Relaxed structures: Nb3MoN4

The amount of C in Nb3MoN4 was varied, by putting it in place of one N atom (next to 1 Mo and 5 Nb) in cells of 24, 16 and 8 atoms. In each cell the atoms and the lattice relaxed.

Nb3MoN4 (Amm2), relaxed in r2SCAN (VASP):
{"group": "Amm2", "cell": {"a": 2.937, "b": 5.715, "c": 10.165}, "sites": [["Mo", "2a", 0, 0, 0.9165], ["N", "4d", 0, 0.2495, 0.5828], ["N", "4e", 0.5, 0.2488, 0.8339], ["Nb", "2a", 0, 0, 0.417], ["Nb", "2b", 0.5, 0, 0.1642], ["Nb", "2b", 0.5, 0, 0.6689]]}

Nb3MoN4 (Amm2), relaxed in PBEsol (Quantum ESPRESSO):
{"group": "Amm2", "cell": {"a": 2.918, "b": 5.677, "c": 10.104}, "sites": [["Mo", "2a", 0, 0, 0.9167], ["N", "4d", 0, 0.2497, 0.5825], ["N", "4e", 0.5, 0.2483, 0.8341], ["Nb", "2a", 0, 0, 0.4169], ["Nb", "2b", 0.5, 0, 0.1643], ["Nb", "2b", 0.5, 0, 0.6687]]}

C substituting for N (next to 1 Mo and 5 Nb) in Nb3MoN4 (Amm2), 8.33% C, relaxed in r2SCAN (VASP):
24
Lattice="2.9414 5.7121 -0.0005 2.9419 -2.8558 -5.0923 -2.9419 2.8568 -5.0929" pbc="T T T"
N 0.006 1.427 -9.34
Nb 1.47 2.856 -8.467
N -1.469 1.447 -6.778
N 1.471 1.443 -6.78
N 1.466 4.269 -6.787
N 4.417 4.277 -6.787
Nb 2.941 0 -5.934
Mo 0 2.858 -5.941
Mo 2.94 2.861 -5.941
Nb -0.001 5.713 -5.938
Nb 2.943 5.71 -5.94
N -0.001 1.431 -4.257
N 2.942 1.43 -4.252
C 2.941 4.274 -4.259
N 0.001 7.141 -4.261
N -0.007 4.286 -4.248
Nb 1.472 -0.004 -3.373
Nb -1.47 2.856 -3.422
Nb 1.468 2.858 -3.417
Nb 4.414 2.857 -3.421
Nb 1.469 5.709 -3.377
N 1.469 1.416 -1.681
N 1.469 4.295 -1.684
Mo 0.002 0.001 -0.851

C substituting for N (next to 1 Mo and 5 Nb) in Nb3MoN4 (Amm2), 8.33% C, relaxed in PBEsol (Quantum ESPRESSO):
24
Lattice="2.9227 5.674 -0.0008 2.9232 -2.8366 -5.0623 -2.9234 2.8381 -5.0632" pbc="T T T"
N 0.005 1.417 -9.288
Nb 1.461 2.838 -8.419
N -1.461 1.44 -6.737
N 1.462 1.436 -6.739
N 1.457 4.238 -6.744
N 4.389 4.246 -6.744
Nb 0.001 0 -5.906
Nb 2.922 0.001 -5.899
Mo 0 2.839 -5.905
Mo 2.922 2.841 -5.906
Nb -0.001 5.675 -5.904
N -0.001 1.422 -4.235
N 2.923 1.423 -4.229
C 2.922 4.245 -4.237
N -0.006 4.257 -4.226
N 0.001 7.095 -4.239
Nb 1.464 -0.002 -3.354
Nb -1.46 2.837 -3.401
Nb 1.457 2.838 -3.395
Nb 4.387 2.837 -3.398
Nb 1.459 5.673 -3.359
N 1.46 1.404 -1.669
N 1.461 4.269 -1.674
Mo 0.001 0.001 -0.845

C substituting for N (next to 1 Mo and 5 Nb) in Nb3MoN4 (Amm2), 12.5% C, relaxed in r2SCAN (VASP):
16
Lattice="0 -5.7147 0.0005 5.8873 0 0 -2.9436 2.8569 5.0954" pbc="T T T"
N 0 -4.29 0.849
C 2.944 -4.298 0.835
N 0 -1.427 0.825
N 2.944 -1.422 0.842
Nb 1.472 -2.861 1.718
Nb 4.416 -2.861 1.718
Nb 1.472 0.001 1.675
Nb 4.415 0.001 1.675
N -1.478 -1.444 3.406
N 1.478 -1.444 3.406
N -1.474 1.447 3.412
N 1.474 1.447 3.412
Mo 0 -2.853 4.248
Mo 2.944 -2.856 4.243
Nb 0 -0.002 4.253
Nb 2.944 -0.001 4.252

C substituting for N (next to 1 Mo and 5 Nb) in Nb3MoN4 (Amm2), 12.5% C, relaxed in PBEsol (Quantum ESPRESSO):
16
Lattice="0 -5.6771 0.0007 5.8492 0 0 -2.9246 2.8379 5.066" pbc="T T T"
N 0 -4.263 0.841
C 2.925 -4.27 0.828
N 0 -1.416 0.818
N 2.925 -1.412 0.835
Nb 1.461 -2.841 1.707
Nb 4.388 -2.841 1.707
Nb 1.462 -0.001 1.668
Nb 4.387 -0.001 1.668
N -1.468 -1.437 3.39
N 1.468 -1.437 3.39
N -1.466 1.439 3.393
N 1.466 1.439 3.393
Mo 0 -2.836 4.224
Mo 2.925 -2.837 4.221
Nb 0 0 4.226
Nb 2.925 -0.001 4.227

C substituting for N (next to 1 Mo and 5 Nb) in Nb3MoN4 (Amm2), 25% C, relaxed in r2SCAN (VASP):
8
Lattice="-2.9517 0 0 0 5.7205 -0.0006 0 -2.8598 -5.1066" pbc="T T T"
C 0 -1.448 -4.266
N 0 1.442 -4.282
Nb -1.476 -0.007 -3.391
Nb -1.476 2.862 -3.423
N -1.476 1.406 -1.692
N -1.476 4.32 -1.682
Mo 0 0.009 -0.853
Nb 0 2.859 -0.839

C substituting for N (next to 1 Mo and 5 Nb) in Nb3MoN4 (Amm2), 25% C, relaxed in PBEsol (Quantum ESPRESSO):
8
Lattice="-2.9322 0 0 0 5.6838 -0.0008 0 -2.8412 -5.0746" pbc="T T T"
N 0 1.434 -4.257
C 0 -1.438 -4.244
Nb -1.466 -0.004 -3.37
Nb -1.466 2.842 -3.4
N -1.466 1.397 -1.676
N -1.466 4.291 -1.671
Mo 0 0.007 -0.847
Nb 0 2.842 -0.837
